Computed properties of Co2Ag3Cu (P2/m)

The starting structure is that of Ag (Fm-3m), with 1/6 of the Ag replaced by Cu and 1/3 of the Ag replaced by Co in one ordered arrangement.

Method
PBEsol: plane-wave DFT (VASP), gave the structure
PET-OMat-S: machine-learned potential, relaxed for itself

Computing times, on virtual CPUs of a shared server
Method | k-points | One run
PBEsol (VASP) | 8×14×6 | 2.2 min on 8 CPUs
PET-OMat-S | n/a | under 1 s on 1 CPU
One run is the wall time to compute the 6-atom cell from scratch, at fixed geometry with those k-points, plus any analysis of its bands, orbitals and charges, which differs between methods.

A machine-learned potential finds that this structure, once disturbed, distorts and gains at least 5 meV per atom. The density of states is a broadened average over interpolated bands, and can be 20% or more from the value at the Fermi level itself. Bulk Co2Ag3Cu was computed with parallel spins. At its relaxed geometry under PBEsol, one antiparallel start ends about 290 meV per magnetic atom higher, and no other order was tried.

Structure
The crystal is monoclinic (P2/m). Its primitive cell in fractional coordinates:
a, b, c = 4.757, 2.655, 6.612 Å; α, β, γ = 90°, 93.55°, 90°
Co 0.8552 0.5 0.3427
Co 0.1448 0.5 0.6573
Cu 0 0 0
Ag 0.6688 0 0.6654
Ag 0.5 0.5 0
Ag 0.3312 0 0.3346

Properties
Property | Method and value
Formation energy (eV/atom) | PBEsol gives 0.365, PET-OMat-S gives 0.355
Spin moment per atom (μB) | PBEsol gives 0.56
Volume per atom (Å³) | PBEsol gives 13.89, PET-OMat-S gives 14.72
Bulk modulus (GPa) | PET-OMat-S gives 111
Density of states at E_F (states/eV per atom) | PBEsol gives 0.92

It has no band gap in PBEsol, and the states at the Fermi level are mainly Co d.

Stability
At 0 K, PET-OMat-S finds it unstable, with imaginary vibration in a supercell of 48 atoms (down to 50i cm⁻¹). In PBEsol it is unstable against its elements.